Relaxed structures: Au4Zn2Al

In Au4Zn2Al, every Au atom was replaced by Cu, Ag or Cd. Each began in the structure of Au4Zn2Al, and the atoms and the lattice relaxed within its symmetry.

Au4Zn2Al (I4/mmm), relaxed in optB86b-vdW (VASP):
{"group": "I4/mmm", "cell": {"a": 6.05, "c": 6.575}, "sites": [["Al", "2a", 0, 0, 0], ["Au", "8f", 0.25, 0.25, 0.25], ["Zn", "4c", 0, 0.5, 0]]}

Au4Zn2Al (I4/mmm), relaxed in vdW-DF-cx (SIESTA) (doubtful: it relaxed to a cell whose proportions differ from the given one's by over 8%):
{"group": "I4/mmm", "cell": {"a": 6.276, "c": 6.098}, "sites": [["Al", "2a", 0, 0, 0], ["Au", "8f", 0.25, 0.25, 0.25], ["Zn", "4c", 0, 0.5, 0]]}

Cu4Zn2Al (I4/mmm), relaxed in PBEsol (our DFT code):
{"group": "I4/mmm", "cell": {"a": 5.136, "c": 7.132}, "sites": [["Al", "2a", 0, 0, 0], ["Cu", "8f", 0.25, 0.25, 0.25], ["Zn", "4c", 0, 0.5, 0]]}

Cu4Zn2Al (I4/mmm), relaxed in vdW-DF-cx (SIESTA):
{"group": "I4/mmm", "cell": {"a": 5.157, "c": 7.189}, "sites": [["Al", "2a", 0, 0, 0], ["Cu", "8f", 0.25, 0.25, 0.25], ["Zn", "4c", 0, 0.5, 0]]}

Ag4Zn2Al (I4/mmm), relaxed in PBEsol (our DFT code):
{"group": "I4/mmm", "cell": {"a": 5.684, "c": 7.297}, "sites": [["Ag", "8f", 0.25, 0.25, 0.25], ["Al", "2a", 0, 0, 0], ["Zn", "4c", 0, 0.5, 0]]}

Ag4Zn2Al (I4/mmm), relaxed in vdW-DF-cx (SIESTA):
{"group": "I4/mmm", "cell": {"a": 5.735, "c": 7.335}, "sites": [["Ag", "8f", 0.25, 0.25, 0.25], ["Al", "2a", 0, 0, 0], ["Zn", "4c", 0, 0.5, 0]]}

Cd4Zn2Al (I4/mmm), unstable to distortion according to a learned potential, relaxed in PBEsol (our DFT code):
{"group": "I4/mmm", "cell": {"a": 6.281, "c": 7.055}, "sites": [["Al", "2a", 0, 0, 0], ["Cd", "8f", 0.25, 0.25, 0.25], ["Zn", "4c", 0, 0.5, 0]]}

Cd4Zn2Al (I4/mmm), unstable to distortion according to a learned potential, relaxed in optB86b-vdW (VASP):
{"group": "I4/mmm", "cell": {"a": 6.368, "c": 7.138}, "sites": [["Al", "2a", 0, 0, 0], ["Cd", "8f", 0.25, 0.25, 0.25], ["Zn", "4c", 0, 0.5, 0]]}

Cd4Zn2Al (I4/mmm), unstable to distortion according to a learned potential, relaxed in vdW-DF-cx (SIESTA) (doubtful: it relaxed to a cell whose proportions differ from the given one's by over 8%):
{"group": "I4/mmm", "cell": {"a": 6.888, "c": 5.959}, "sites": [["Al", "2a", 0, 0, 0], ["Cd", "8f", 0.25, 0.25, 0.25], ["Zn", "4c", 0, 0.5, 0]]}

Cd4Zn2Al (I4/mmm), held on the lattice of Au4Zn2Al, relaxed in r2SCAN (our DFT code):
{"group": "I4/mmm", "cell": {"a": 6.005, "c": 6.619}, "sites": [["Al", "2a", 0, 0, 0], ["Cd", "8f", 0.25, 0.25, 0.25], ["Zn", "4c", 0, 0.5, 0]]}

Cd4Zn2Al (I4/mmm), held on the lattice of Au4Zn2Al, relaxed in PBEsol (our DFT code):
{"group": "I4/mmm", "cell": {"a": 5.979, "c": 6.556}, "sites": [["Al", "2a", 0, 0, 0], ["Cd", "8f", 0.25, 0.25, 0.25], ["Zn", "4c", 0, 0.5, 0]]}

Cd4Zn2Al (I4/mmm), held on the lattice of Au4Zn2Al, relaxed in vdW-DF-cx (SIESTA) (doubtful: it relaxed to a cell whose proportions differ from the given one's by over 8%):
{"group": "I4/mmm", "cell": {"a": 6.274, "c": 6.101}, "sites": [["Al", "2a", 0, 0, 0], ["Cd", "8f", 0.25, 0.25, 0.25], ["Zn", "4c", 0, 0.5, 0]]}
